Relaxed structures: Pb2SnSTe2

Hydrostatic pressure was applied to Pb2SnSTe2. The atoms and the lattice relaxed at each pressure.

Pb2SnSTe2 (P3m1), relaxed in LDA (GPAW):
{"group": "P3m1", "cell": {"a": 4.342, "c": 10.596}, "sites": [["Pb", "1a", 0, 0, 0.8367], ["Pb", "1b", "1/3", "2/3", 0.4736], ["S", "1a", 0, 0, 0.3257], ["Sn", "1c", "2/3", "1/3", 0.1912], ["Te", "1b", "1/3", "2/3", 0.0185], ["Te", "1c", "2/3", "1/3", 0.6543]]}

Pb2SnSTe2 (P3m1), relaxed in LAK (VASP) (doubtful: it relaxed to a cell whose proportions differ from the given one's by over 8%):
{"group": "P3m1", "cell": {"a": 4.502, "c": 12.132}, "sites": [["Pb", "1a", 0, 0, 0.814], ["Pb", "1b", "1/3", "2/3", 0.458], ["S", "1a", 0, 0, 0.3552], ["Sn", "1c", "2/3", "1/3", 0.1672], ["Te", "1b", "1/3", "2/3", 0.0324], ["Te", "1c", "2/3", "1/3", 0.6732]]}

Pb2SnSTe2 (P3m1), relaxed in HISS (our DFT code):
{"group": "P3m1", "cell": {"a": 4.42, "c": 11.027}, "sites": [["Pb", "1a", 0, 0, 0.8253], ["Pb", "1b", "1/3", "2/3", 0.4651], ["S", "1a", 0, 0, 0.3401], ["Sn", "1c", "2/3", "1/3", 0.1797], ["Te", "1b", "1/3", "2/3", 0.0256], ["Te", "1c", "2/3", "1/3", 0.6642]]}

Pb2SnSTe2 (P3m1), at 1.5 GPa, relaxed in r2SCAN (our DFT code):
{"group": "P3m1", "cell": {"a": 4.408, "c": 10.757}, "sites": [["Pb", "1a", 0, 0, 0.8349], ["Pb", "1b", "1/3", "2/3", 0.4723], ["S", "1a", 0, 0, 0.328], ["Sn", "1c", "2/3", "1/3", 0.1889], ["Te", "1b", "1/3", "2/3", 0.0199], ["Te", "1c", "2/3", "1/3", 0.656]]}

Pb2SnSTe2 (P3m1), at 1.5 GPa, relaxed in PBEsol (our DFT code):
{"group": "P3m1", "cell": {"a": 4.351, "c": 10.618}, "sites": [["Pb", "1a", 0, 0, 0.8366], ["Pb", "1b", "1/3", "2/3", 0.4727], ["S", "1a", 0, 0, 0.3256], ["Sn", "1c", "2/3", "1/3", 0.1914], ["Te", "1b", "1/3", "2/3", 0.0193], ["Te", "1c", "2/3", "1/3", 0.6544]]}

Pb2SnSTe2 (P3m1), at 1.5 GPa, relaxed in LDA (GPAW):
{"group": "P3m1", "cell": {"a": 4.306, "c": 10.491}, "sites": [["Pb", "1a", 0, 0, 0.8368], ["Pb", "1b", "1/3", "2/3", 0.4732], ["S", "1a", 0, 0, 0.3254], ["Sn", "1c", "2/3", "1/3", 0.1916], ["Te", "1b", "1/3", "2/3", 0.0189], ["Te", "1c", "2/3", "1/3", 0.6541]]}

Pb2SnSTe2 (P3m1), at 1.5 GPa, relaxed in LAK (VASP):
{"group": "P3m1", "cell": {"a": 4.47, "c": 11.585}, "sites": [["Pb", "1a", 0, 0, 0.819], ["Pb", "1b", "1/3", "2/3", 0.4611], ["S", "1a", 0, 0, 0.3492], ["Sn", "1c", "2/3", "1/3", 0.1724], ["Te", "1b", "1/3", "2/3", 0.0294], ["Te", "1c", "2/3", "1/3", 0.6689]]}

Pb2SnSTe2 (P3m1), at 1.5 GPa, relaxed in HISS (our DFT code):
{"group": "P3m1", "cell": {"a": 4.386, "c": 10.758}, "sites": [["Pb", "1a", 0, 0, 0.8318], ["Pb", "1b", "1/3", "2/3", 0.4703], ["S", "1a", 0, 0, 0.332], ["Sn", "1c", "2/3", "1/3", 0.1858], ["Te", "1b", "1/3", "2/3", 0.0212], ["Te", "1c", "2/3", "1/3", 0.6589]]}

Pb2SnSTe2 (P3m1), at 3 GPa, relaxed in r2SCAN (our DFT code):
{"group": "P3m1", "cell": {"a": 4.37, "c": 10.658}, "sites": [["Pb", "1a", 0, 0, 0.8359], ["Pb", "1b", "1/3", "2/3", 0.4727], ["S", "1a", 0, 0, 0.3266], ["Sn", "1c", "2/3", "1/3", 0.1901], ["Te", "1b", "1/3", "2/3", 0.0196], ["Te", "1c", "2/3", "1/3", 0.6552]]}

Pb2SnSTe2 (P3m1), at 3 GPa, relaxed in PBEsol (our DFT code):
{"group": "P3m1", "cell": {"a": 4.316, "c": 10.517}, "sites": [["Pb", "1a", 0, 0, 0.8369], ["Pb", "1b", "1/3", "2/3", 0.4724], ["S", "1a", 0, 0, 0.3251], ["Sn", "1c", "2/3", "1/3", 0.192], ["Te", "1b", "1/3", "2/3", 0.0196], ["Te", "1c", "2/3", "1/3", 0.654]]}

Pb2SnSTe2 (P3m1), at 3 GPa, relaxed in LDA (GPAW):
{"group": "P3m1", "cell": {"a": 4.273, "c": 10.4}, "sites": [["Pb", "1a", 0, 0, 0.837], ["Pb", "1b", "1/3", "2/3", 0.4728], ["S", "1a", 0, 0, 0.3251], ["Sn", "1c", "2/3", "1/3", 0.192], ["Te", "1b", "1/3", "2/3", 0.0193], ["Te", "1c", "2/3", "1/3", 0.6538]]}

Pb2SnSTe2 (P3m1), at 3 GPa, relaxed in LAK (VASP):
{"group": "P3m1", "cell": {"a": 4.442, "c": 11.198}, "sites": [["Pb", "1a", 0, 0, 0.8236], ["Pb", "1b", "1/3", "2/3", 0.464], ["S", "1a", 0, 0, 0.3433], ["Sn", "1c", "2/3", "1/3", 0.1773], ["Te", "1b", "1/3", "2/3", 0.0268], ["Te", "1c", "2/3", "1/3", 0.665]]}

Pb2SnSTe2 (P3m1), at 3 GPa, relaxed in HISS (our DFT code):
{"group": "P3m1", "cell": {"a": 4.351, "c": 10.631}, "sites": [["Pb", "1a", 0, 0, 0.8347], ["Pb", "1b", "1/3", "2/3", 0.4726], ["S", "1a", 0, 0, 0.3283], ["Sn", "1c", "2/3", "1/3", 0.1886], ["Te", "1b", "1/3", "2/3", 0.0195], ["Te", "1c", "2/3", "1/3", 0.6564]]}

Pb2SnSTe2 (P3m1), at 6 GPa, relaxed in r2SCAN (our DFT code) (doubtful):
{"group": "P3m1", "cell": {"a": 4.306, "c": 10.479}, "sites": [["Pb", "1a", 0, 0, 0.8368], ["Pb", "1b", "1/3", "2/3", 0.4725], ["S", "1a", 0, 0, 0.3252], ["Sn", "1c", "2/3", "1/3", 0.1913], ["Te", "1b", "1/3", "2/3", 0.0199], ["Te", "1c", "2/3", "1/3", 0.6543]]}

Pb2SnSTe2 (P3m1), at 6 GPa, relaxed in PBEsol (our DFT code):
{"group": "P3m1", "cell": {"a": 4.257, "c": 10.342}, "sites": [["Pb", "1a", 0, 0, 0.8372], ["Pb", "1b", "1/3", "2/3", 0.4717], ["S", "1a", 0, 0, 0.3245], ["Sn", "1c", "2/3", "1/3", 0.1928], ["Te", "1b", "1/3", "2/3", 0.0203], ["Te", "1c", "2/3", "1/3", 0.6535]]}

Pb2SnSTe2 (P3m1), at 6 GPa, relaxed in LDA (GPAW):
{"group": "P3m1", "cell": {"a": 4.219, "c": 10.235}, "sites": [["Pb", "1a", 0, 0, 0.8372], ["Pb", "1b", "1/3", "2/3", 0.4721], ["S", "1a", 0, 0, 0.3246], ["Sn", "1c", "2/3", "1/3", 0.1928], ["Te", "1b", "1/3", "2/3", 0.02], ["Te", "1c", "2/3", "1/3", 0.6534]]}

Pb2SnSTe2 (P3m1), at 6 GPa, relaxed in LAK (VASP):
{"group": "P3m1", "cell": {"a": 4.385, "c": 10.729}, "sites": [["Pb", "1a", 0, 0, 0.8336], ["Pb", "1b", "1/3", "2/3", 0.4713], ["S", "1a", 0, 0, 0.3299], ["Sn", "1c", "2/3", "1/3", 0.1871], ["Te", "1b", "1/3", "2/3", 0.0211], ["Te", "1c", "2/3", "1/3", 0.657]]}

Pb2SnSTe2 (P3m1), at 6 GPa, relaxed in HISS (our DFT code):
{"group": "P3m1", "cell": {"a": 4.29, "c": 10.459}, "sites": [["Pb", "1a", 0, 0, 0.8359], ["Pb", "1b", "1/3", "2/3", 0.4727], ["S", "1a", 0, 0, 0.3266], ["Sn", "1c", "2/3", "1/3", 0.1902], ["Te", "1b", "1/3", "2/3", 0.0195], ["Te", "1c", "2/3", "1/3", 0.6552]]}
